Relaxed structures: W4S3Se5

Biaxial strain was applied to W4S3Se5 in the (0001) plane. Positive strain is tensile. The atoms and the rest of the lattice relaxed, so that the only stress is the imposed one.

W4S3Se5 (P3m1), -2% biaxial strain in the (0001) plane, relaxed in PBE+D3(BJ) (GPAW):
{"group": "P3m1", "cell": {"a": 3.164, "c": 25.26}, "sites": [["S", "1a", 0, 0, 0.0549], ["S", "1c", "2/3", "1/3", 0.8154], ["S", "1c", "2/3", "1/3", 0.9399], ["Se", "1a", 0, 0, 0.1855], ["Se", "1a", 0, 0, 0.5613], ["Se", "1a", 0, 0, 0.6983], ["Se", "1c", "2/3", "1/3", 0.3051], ["Se", "1c", "2/3", "1/3", 0.442], ["W", "1a", 0, 0, 0.3735], ["W", "1a", 0, 0, 0.8777], ["W", "1c", "2/3", "1/3", 0.1166], ["W", "1c", "2/3", "1/3", 0.6298]]}

W4S3Se5 (P3m1), -1% biaxial strain in the (0001) plane, relaxed in PBE+D3(BJ) (GPAW):
{"group": "P3m1", "cell": {"a": 3.196, "c": 25.168}, "sites": [["S", "1a", 0, 0, 0.0552], ["S", "1c", "2/3", "1/3", 0.8156], ["S", "1c", "2/3", "1/3", 0.9396], ["Se", "1a", 0, 0, 0.1853], ["Se", "1a", 0, 0, 0.5616], ["Se", "1a", 0, 0, 0.698], ["Se", "1c", "2/3", "1/3", 0.3054], ["Se", "1c", "2/3", "1/3", 0.4418], ["W", "1a", 0, 0, 0.3735], ["W", "1a", 0, 0, 0.8776], ["W", "1c", "2/3", "1/3", 0.1167], ["W", "1c", "2/3", "1/3", 0.6298]]}

W4S3Se5 (P3m1), +1% biaxial strain in the (0001) plane, relaxed in PBE+D3(BJ) (GPAW):
{"group": "P3m1", "cell": {"a": 3.261, "c": 24.986}, "sites": [["S", "1a", 0, 0, 0.0558], ["S", "1c", "2/3", "1/3", 0.816], ["S", "1c", "2/3", "1/3", 0.9392], ["Se", "1a", 0, 0, 0.1849], ["Se", "1a", 0, 0, 0.562], ["Se", "1a", 0, 0, 0.6973], ["Se", "1c", "2/3", "1/3", 0.3059], ["Se", "1c", "2/3", "1/3", 0.4413], ["W", "1a", 0, 0, 0.3736], ["W", "1a", 0, 0, 0.8776], ["W", "1c", "2/3", "1/3", 0.1168], ["W", "1c", "2/3", "1/3", 0.6296]]}

W4S3Se5 (P3m1), +2% biaxial strain in the (0001) plane, relaxed in PBE+D3(BJ) (GPAW):
{"group": "P3m1", "cell": {"a": 3.293, "c": 24.897}, "sites": [["S", "1a", 0, 0, 0.0561], ["S", "1c", "2/3", "1/3", 0.8162], ["S", "1c", "2/3", "1/3", 0.939], ["Se", "1a", 0, 0, 0.1848], ["Se", "1a", 0, 0, 0.5622], ["Se", "1a", 0, 0, 0.6971], ["Se", "1c", "2/3", "1/3", 0.3061], ["Se", "1c", "2/3", "1/3", 0.441], ["W", "1a", 0, 0, 0.3736], ["W", "1a", 0, 0, 0.8776], ["W", "1c", "2/3", "1/3", 0.1169], ["W", "1c", "2/3", "1/3", 0.6296]]}

W4S3Se5 (P3m1), +2% biaxial strain in the (0001) plane, other dimensions held, relaxed in PBE+D3(BJ) (GPAW):
{"group": "P3m1", "cell": {"a": 3.293, "c": 25.075}, "sites": [["S", "1a", 0, 0, 0.0565], ["S", "1c", "2/3", "1/3", 0.8165], ["S", "1c", "2/3", "1/3", 0.9385], ["Se", "1a", 0, 0, 0.1844], ["Se", "1a", 0, 0, 0.5625], ["Se", "1a", 0, 0, 0.6966], ["Se", "1c", "2/3", "1/3", 0.3066], ["Se", "1c", "2/3", "1/3", 0.4407], ["W", "1a", 0, 0, 0.3736], ["W", "1a", 0, 0, 0.8775], ["W", "1c", "2/3", "1/3", 0.1169], ["W", "1c", "2/3", "1/3", 0.6295]]}
